Ca6TaSO7 (F-43m)

This crystal was modelled from Ca6VO8 (Fm-3m) by replacing 12.5% of the O by S in an ordered pattern, then replacing V by Ta.

How was it computed?
Our DFT code relaxed the cell in r2SCAN, with our DFT code's soft PAW datasets, plane waves to 500 eV, Gaussian smearing of 0.1 eV. A copy was also relaxed with PBEsol (our DFT code) and the machine-learned potential CHGNet 0.3.0.

Computing times, on virtual CPUs of a shared AMD EPYC server
Method | k-points | One run
r2SCAN (our DFT code) | 6×6×6 | 57 s on 1 CPU
r2SCAN (VASP) | 6×6×6 | not given
PBEsol (our DFT code) | 6×6×6 | 44 s on 1 CPU
MS-PBEl (VASP) | 6×6×6 | not given
LAK (VASP) | 6×6×6 | not given
HSE06 (our DFT code) | 6×6×6 | 58 s on 8 CPUs
HSE06 (VASP) | 6×6×6 | not given
CHGNet 0.3.0 | n/a | under 1 s on 1 CPU
One run is the wall time to compute the 15-atom cell from scratch, at fixed geometry with those k-points, plus any analysis of its bands, orbitals and charges, which differs between methods. HSE06 (VASP) takes its exact exchange from every second k-point along each axis.

The formation energy's elemental references include the S8 molecule. The density of states is a broadened average over interpolated bands, and can be 20% or more from the value at the Fermi level itself.

What does the calculation predict?
Formation energy (eV/atom): r2SCAN gives −2.921, PBEsol gives −2.759
Volume per atom (Å³): r2SCAN gives 15.63, PBEsol gives 15.31, CHGNet 0.3.0 gives 16.60
Bulk modulus (GPa): PBEsol gives 93, CHGNet 0.3.0 gives 71
Density of states within 0.4 eV of E_F (states/eV per atom): r2SCAN gives 0.30, PBEsol gives 0.28

It has no band gap in r2SCAN, and the states at the Fermi level are mainly Ca d and Ta d. It has none in HSE06 either.

What is known of its stability?
At 0 K, PBEsol finds no imaginary vibration at the zone centre, though CHGNet 0.3.0 finds it unstable, with imaginary vibration at the zone centre (down to 58i cm⁻¹).

Where are the atoms?
The crystal is cubic (F-43m). Its primitive cell in fractional coordinates:
a, b, c = 6.921, 6.921, 6.921 Å; α, β, γ = 60°, 60°, 60°
S 0.25 0.25 0.25
O 0.75 0.75 0.75
O 0.7903 0.2097 0.2097
O 0.2097 0.7903 0.7903
O 0.2097 0.7903 0.2097
O 0.7903 0.2097 0.7903
O 0.2097 0.2097 0.7903
O 0.7903 0.7903 0.2097
Ca 0.5115 0.9885 0.9885
Ca 0.5115 0.9885 0.5115
Ca 0.9885 0.5115 0.5115
Ca 0.9885 0.5115 0.9885
Ca 0.5115 0.5115 0.9885
Ca 0.9885 0.9885 0.5115
Ta 0 0 0